Relaxed structures: SrVZnF6

One point defect at a time was put into SrVZnF6: F vacancy; V interstitial; Cu interstitial. The perfect cell has 27 atoms. Its lattice was held, and the atoms relaxed.

SrVZnF6 (P312), spin-polarized, relaxed in r2SCAN:
{"group": "P312", "cell": {"a": 5.387, "c": 5.18}, "sites": [["F", "6l", 0.0062, 0.3625, 0.2856], ["Sr", "1a", 0, 0, 0], ["V", "1f", "2/3", "1/3", 0.5], ["Zn", "1d", "1/3", "2/3", 0.5]]}

A neutral F vacancy in SrVZnF6 (P312), 27-atom cell, spin-polarized, relaxed in r2SCAN:
26
Lattice="5.3873 0 5.1796 -2.6936 4.6655 5.1796 -2.6936 -4.6655 5.1796" pbc="T T T"
F -1.8 -2.974 3.635
F 0.909 -1.62 3.718
F 3.51 0.041 3.711
F -1.834 2.657 4.08
Sr -0.041 0.179 5.167
F 1.708 -2.963 6.623
F -0.935 -1.649 6.624
F -3.433 0.131 6.632
F 2.01 0.071 6.596
F -0.953 1.706 6.811
F 1.724 3.022 6.802
Zn -2.99 -2.04 6.946
Zn 2.693 -1.525 7.664
V 0.007 -3.065 7.778
V -2.714 1.56 7.824
V 2.797 1.582 7.786
Zn 0.012 3.12 7.912
F 0.999 -1.595 8.77
F 3.451 -0.059 8.823
F 0.973 1.627 8.878
F -1.482 -2.947 9.044
F -2.066 0.231 9.077
Sr -5.252 -0.082 10.312
Sr -0.069 -0.069 10.336
F -3.427 -0.005 11.941
F 1.764 2.985 11.852

A neutral F vacancy in SrVZnF6 (P312), 27-atom cell, spin-polarized, relaxed in PBEsol:
26
Lattice="5.3869 0 5.1297 -2.6934 4.6652 5.1297 -2.6934 -4.6652 5.1297" pbc="T T T"
F 3.495 0.037 3.647
F -1.76 -2.968 3.662
F 0.935 -1.644 3.676
F -1.939 2.808 3.959
Sr -0.001 0.104 5.146
Sr -2.643 4.635 5.138
F 2.049 0.067 6.547
F 1.708 -2.946 6.585
F -0.911 -1.668 6.588
F -3.453 0.145 6.587
F -0.975 1.694 6.681
F 1.734 2.989 6.666
Zn -3.004 -2.052 6.957
V 0.004 -3.082 7.704
Zn 2.699 -1.522 7.666
V 2.803 1.605 7.697
V -2.7 1.553 7.75
Zn 0.013 3.105 7.769
F 0.987 -1.625 8.739
F 0.978 1.615 8.744
F 3.457 0.006 8.78
F -1.534 -3.039 8.903
F -1.967 0.22 8.932
Sr -0.037 -0.026 10.254
F -3.431 -0.007 11.786
F 1.751 2.984 11.77

A neutral V interstitial in SrVZnF6 (P312), 27-atom cell, spin-polarized, relaxed in r2SCAN:
28
Lattice="5.3873 0 5.1796 -2.6936 4.6655 5.1796 -2.6936 -4.6655 5.1796" pbc="T T T"
F 0.981 1.573 3.738
Sr -0.032 -0.241 5.221
F -1.917 -2.007 5.519
F -3.059 3.012 6.021
F 2.107 -0.352 6.331
F 1.57 2.648 6.383
F 4.46 1.161 6.679
F -0.964 1.404 6.715
Zn -2.643 -1.929 7.476
F -0.606 -1.299 7.473
V -2.85 1.648 7.517
V 2.628 1.3 7.592
Zn -0.009 2.957 7.613
V 0.097 -3.249 7.819
F 3.641 2.917 8.379
Zn 3.09 -1.806 8.614
F -2.597 -0.031 8.71
F 0.936 4.396 8.682
F 0.836 1.552 8.83
F -1.683 2.867 8.765
F 3.357 0.128 9.079
F 1.141 -2.137 9.233
Sr -0.435 -0.417 9.863
Sr -4.983 0.144 9.948
V 0.388 2.459 11.231
F -1.373 1.484 11.305
F 1.327 0.581 11.368
F -3.409 -0.102 11.797

A neutral V interstitial in SrVZnF6 (P312), 27-atom cell, spin-polarized, relaxed in PBEsol:
28
Lattice="5.3869 0 5.1297 -2.6934 4.6652 5.1297 -2.6934 -4.6652 5.1297" pbc="T T T"
F 1.005 1.545 3.74
F -1.984 0.138 3.806
Sr -0.05 -0.25 5.174
F -1.934 -1.95 5.505
F -3.137 3.073 6.048
F 2.105 -0.342 6.247
F 1.609 2.665 6.3
F 4.48 1.142 6.598
F -1.026 1.437 6.577
Zn -2.616 -1.965 7.432
F -0.561 -1.303 7.431
V 2.66 1.295 7.464
V -2.882 1.665 7.454
Zn 0.005 2.933 7.523
V 0.092 -3.252 7.765
F 3.649 2.882 8.308
Zn 3.091 -1.833 8.568
F -2.593 -0.006 8.613
F 0.872 1.426 8.574
F 0.944 4.392 8.575
F -1.685 2.822 8.685
F 1.11 -2.158 9.185
Sr -0.409 -0.383 9.757
Sr -4.979 0.115 9.849
F -1.375 1.494 11.235
V 0.332 2.498 11.214
F 1.287 0.671 11.264
F -3.398 -0.091 11.687

A neutral Cu interstitial in SrVZnF6 (P312), 27-atom cell, spin-polarized, relaxed in r2SCAN:
28
Lattice="5.3873 0 5.1796 -2.6936 4.6655 5.1796 -2.6936 -4.6655 5.1796" pbc="T T T"
F -1.041 -1.631 2.094
F -1.382 2.646 3.67
Sr -0.395 0.206 5.123
Cu 2.603 0.402 5.347
Sr -2.551 4.132 5.307
F -1.52 1.986 6.358
F -0.923 -1.746 6.464
F -3.355 -0.058 6.725
Zn 2.406 -1.14 7.02
V 0.165 -3.144 7.547
F 0.571 1.08 7.453
Zn -2.524 -1.682 7.652
V 2.639 1.617 7.728
Zn 0.114 3.031 7.777
V -2.7 1.459 7.959
F 1.078 -1.629 8.511
F -1.683 -0.167 8.729
F 0.945 -4.531 8.813
F -1.515 -3.142 8.798
F -1.535 2.84 8.919
F 2.967 0.121 9.035
F -4.083 1.118 9.263
F 1.451 2.311 9.315
Sr 0.37 0.101 10.086
F -0.817 1.614 11.618
F 1.776 -3.101 11.813
F -0.741 -1.461 11.846
F -3.295 -0.161 11.872

A neutral Cu interstitial in SrVZnF6 (P312), 27-atom cell, spin-polarized, relaxed in PBEsol:
28
Lattice="5.3869 0 5.1297 -2.6934 4.6652 5.1297 -2.6934 -4.6652 5.1297" pbc="T T T"
F -1.033 -1.651 2.066
F -1.407 2.661 3.621
Sr -0.379 0.207 5.097
Cu 2.605 0.412 5.299
Sr -2.554 4.129 5.259
F -1.509 2.006 6.291
F -0.905 -1.758 6.406
F -3.345 -0.042 6.642
Zn 2.402 -1.128 6.956
F 0.571 1.066 7.366
V 0.158 -3.137 7.503
Zn -2.533 -1.677 7.568
V 2.649 1.612 7.637
Zn 0.114 3.022 7.703
V -2.69 1.455 7.873
F 1.061 -1.631 8.453
F -1.683 -0.16 8.642
F 0.965 -4.52 8.719
F -1.531 -3.146 8.704
F -1.554 2.827 8.835
F 2.998 0.138 8.954
F -4.059 1.077 9.157
F 1.442 2.298 9.227
Sr 0.353 0.119 9.993
F -0.852 1.6 11.536
F 1.773 -3.109 11.692
F -0.734 -1.469 11.718
F -3.298 -0.13 11.78
